Crystal record: ZrTiSn2C4 (P3m1)

This crystal was derived from HfTiSi2C4 (P3m1; itself made from SiC by substitution) by replacing Si by Sn, then replacing Hf by Zr.

How was it computed?
Structure relaxed by r2SCAN in our DFT code. Relaxed separately: the hybrid HSE06 (our DFT code) and PBEsol (our DFT code).

Computing times, on virtual CPUs of a shared Intel Xeon server
Method | k-points | One run
r2SCAN (our DFT code) | 13×13×4 | 2.6 min on 1 CPU
PBEsol (our DFT code) | 13×13×4 | 83 s on 1 CPU
r2SCAN+rVV10 (our DFT code) | 13×13×4 | 83 s on 1 CPU
HSE06 (our DFT code) | 12×12×4 | 97 s on 8 CPUs
HSE12s (VASP) | 5×5×2 | not given
RPA@r2SCAN (VASP) | n/a | not given
PBEsol+DMFT (w2dynamics) | 14×14×4 | not given
One run is the wall time to compute the 8-atom cell from scratch, at fixed geometry with those k-points, plus any analysis of its bands, orbitals and charges, which differs between methods. Semilocal runs correct the energies, forces and stresses of HSE12s (VASP) for a coarse k-mesh, and a single run's time leaves them out. The RPA's time for a cell covers about twenty starts of its program, on the primitive cell and several k-meshes, which count as one run. DMFT's k-points and times are for primitive cells, which can have fewer atoms, and one run covers its bands and all the iterations of its loop.

The formation energy's elemental references include diamond-cubic C.

Where are the atoms?
The crystal is trigonal, P3m1 (No. 156), with a = 3.531 Å, c = 11.479 Å. Its sites are C 1a (0, 0, 0.7613), 1c (2/3, 1/3, 0.2470), 1b (1/3, 2/3, 0.5048), 1b (1/3, 2/3, 0.9860); Sn 1b (1/3, 2/3, 0.6968), 1b (1/3, 2/3, 0.1796); Ti 1a (0, 0, 0.9377); Zr 1c (2/3, 1/3, 0.4388). Zr has 4 C at 2.17 to 2.20 Å; Ti has 4 C at 2.02 to 2.11 Å; Sn has 4 C at 2.17 to 2.22 Å.

What does the calculation predict?
Property | r2SCAN | HSE06 | PBEsol
Band gap (eV) | 1.35 | 1.80 | 1.07
Formation energy (eV/atom) | 0.204 | 0.289 | 0.355
Volume per atom (Å³) | 15.49 | 15.32 | 15.26
Harmonic-mean electron mass (m_e) | 0.518 | n/a | n/a
Harmonic-mean hole mass (m_e) | 0.49 | 0.47 | n/a
Highest TO phonon at Γ (cm⁻¹) | 729 | n/a | 719

In r2SCAN the gap is indirect; the conduction edge is mainly Ti d and Zr d. Dynamical mean-field theory (PBEsol+DMFT in w2dynamics; U = 3.7 eV and J = 0.57 eV on Ti d) describes the paramagnet at 600 K. Such results depend on U and J, and a gap is typically 0.6 eV off. The paramagnet is an insulator, whose states are 12% Ti d just below the gap and 38% just above. It has a gap of about 1.1 eV and no large unscreened d moment.

What is known of its stability?
At 0 K, r2SCAN finds no imaginary vibration at the zone centre. In r2SCAN it is unstable against its elements. The RPA's numerical error is about 5 meV per atom in a crystal with a clear gap and 15 in one without, or at times three times that, so it doesn't resolve smaller differences. In RPA@r2SCAN (VASP), at the r2SCAN geometry, this crystal's formation energy from the elements is 0.266 eV/atom.